Relaxed structures: Bi2O3

In Bi2O3, every Bi atom was replaced by As, Sb or La. Each began in the structure of Bi2O3, and the atoms and the lattice relaxed within its symmetry.

Bi2O3 (P-3m1), unstable to distortion according to a learned potential, relaxed in revTPSS (VASP):
{"group": "P-3m1", "cell": {"a": 3.883, "c": 5.886}, "sites": [["Bi", "2d", "1/3", "2/3", 0.2404], ["O", "1a", 0, 0, 0], ["O", "2d", "1/3", "2/3", 0.6335]]}

Bi2O3 (P-3m1), unstable to distortion according to a learned potential, relaxed in PBE+D3(BJ) (CP2K):
{"group": "P-3m1", "cell": {"a": 3.886, "c": 6.039}, "sites": [["Bi", "2d", "1/3", "2/3", 0.2418], ["O", "1a", 0, 0, 0], ["O", "2d", "1/3", "2/3", 0.6318]]}

As2O3 (P-3m1), unstable to distortion according to a learned potential, relaxed in r2SCAN (VASP):
{"group": "P-3m1", "cell": {"a": 3.557, "c": 5.282}, "sites": [["As", "2d", "1/3", "2/3", 0.2483], ["O", "1a", 0, 0, 0], ["O", "2d", "1/3", "2/3", 0.6273]]}

As2O3 (P-3m1), unstable to distortion according to a learned potential, relaxed in revTPSS (VASP):
{"group": "P-3m1", "cell": {"a": 3.555, "c": 5.274}, "sites": [["As", "2d", "1/3", "2/3", 0.244], ["O", "1a", 0, 0, 0], ["O", "2d", "1/3", "2/3", 0.6303]]}

As2O3 (P-3m1), unstable to distortion according to a learned potential, relaxed in PBE+D3(BJ) (CP2K):
{"group": "P-3m1", "cell": {"a": 3.523, "c": 5.446}, "sites": [["As", "2d", "1/3", "2/3", 0.2442], ["O", "1a", 0, 0, 0], ["O", "2d", "1/3", "2/3", 0.6303]]}

Sb2O3 (P-3m1), unstable to distortion according to a learned potential, relaxed in revTPSS (VASP):
{"group": "P-3m1", "cell": {"a": 3.804, "c": 5.541}, "sites": [["O", "1a", 0, 0, 0], ["O", "2d", "1/3", "2/3", 0.6299], ["Sb", "2d", "1/3", "2/3", 0.2382]]}

Sb2O3 (P-3m1), unstable to distortion according to a learned potential, relaxed in PBE+D3(BJ) (CP2K):
{"group": "P-3m1", "cell": {"a": 3.808, "c": 5.772}, "sites": [["O", "1a", 0, 0, 0], ["O", "2d", "1/3", "2/3", 0.6288], ["Sb", "2d", "1/3", "2/3", 0.2406]]}

La2O3 (P-3m1), relaxed in revTPSS (VASP):
{"group": "P-3m1", "cell": {"a": 3.94, "c": 6.06}, "sites": [["La", "2d", "1/3", "2/3", 0.2447], ["O", "1a", 0, 0, 0], ["O", "2d", "1/3", "2/3", 0.6472]]}

La2O3 (P-3m1), relaxed in PBE+D3(BJ) (CP2K):
{"group": "P-3m1", "cell": {"a": 3.937, "c": 6.137}, "sites": [["La", "2d", "1/3", "2/3", 0.2463], ["O", "1a", 0, 0, 0], ["O", "2d", "1/3", "2/3", 0.6459]]}
